Computed properties of RhCo2Pt2 (C2/m)

This crystal was built from RhNi4 (I4/m) by replacing 50% of the Ni by Pt in an ordered pattern, then replacing Ni by Co.

How was it computed?
VASP relaxed the cell in r2SCAN, with PBE PAW potentials (Co, Rh_pv, Pt), a 450 eV cutoff, Gaussian smearing of 0.1 eV. That geometry also served for PBEsol+SOC (VASP). A copy was also relaxed with PBEsol (VASP).

Computing times, on virtual CPUs of a shared Intel Xeon server
Method | k-points | One run
r2SCAN (VASP) | 12×12×12 | not given
PBEsol (VASP) | 12×12×12 | not given
PBEsol+SOC (VASP) | 12×12×12 | not given
SCAN+rVV10 (VASP) | 12×12×12 | not given
PBEsol+DMFT (w2dynamics) | 10×10×10 | 17 min on 8 CPUs
One run is the wall time to compute the 5-atom cell from scratch, at fixed geometry with those k-points, plus any analysis of its bands, orbitals and charges, which differs between methods. DMFT's k-points and times are for primitive cells, which can have fewer atoms, and one run covers its bands and all the iterations of its loop.

r2SCAN tends to overstate a metal's moments. The density of states is a broadened average over interpolated bands, and can be 20% or more from the value at the Fermi level itself. Bulk RhCo2Pt2 was computed with parallel spins. At its relaxed geometry under PBEsol, one antiparallel start ends about 120 meV per magnetic atom higher, and no other order was tried.

Where are the atoms?
The crystal is monoclinic (C2/m). Its primitive cell in POSCAR format:
RhCo2Pt2
1.0
-2.9782 2.9797 1.9123
2.9782 -2.9797 1.9123
2.9706 2.9725 -1.9123
Pt Co Rh
2 2 1
Direct
0.2014 0.4082 0.6096
0.7986 0.5918 0.3904
0.6056 0.1987 0.8043
0.3944 0.8013 0.1957
0 0 0

What does the calculation predict?
Property | r2SCAN | PBEsol | PBEsol+SOC
Formation energy (eV/atom) | −0.081 | −0.019 | n/a
Spin moment per atom (μB) | 1.15 | 0.96 | 0.97
Volume per atom (Å³) | 13.54 | 13.09 | n/a
Density of states at E_F (states/eV per atom) | 0.81 | 1.28 | 1.28

It has no band gap in r2SCAN, and the states at the Fermi level are mainly Co d, Pt d and Rh d. Dynamical mean-field theory (PBEsol+DMFT in w2dynamics; U = 7.3 eV and J = 0.88 eV on Co d; U = 4.5 eV and J = 0.67 eV on Rh d) describes the paramagnet at 600 K. Such results depend on U and J. The paramagnet is a metal whose quasiparticles are damped, so its mass enhancement is rough. It has a mass enhancement of 2.5 and unscreened d moments of up to 1.3 μB.

What is known of its stability?
At 0 K, the machine-learned potential MACE-MPA-0 finds no imaginary vibration in a supercell of 40 atoms.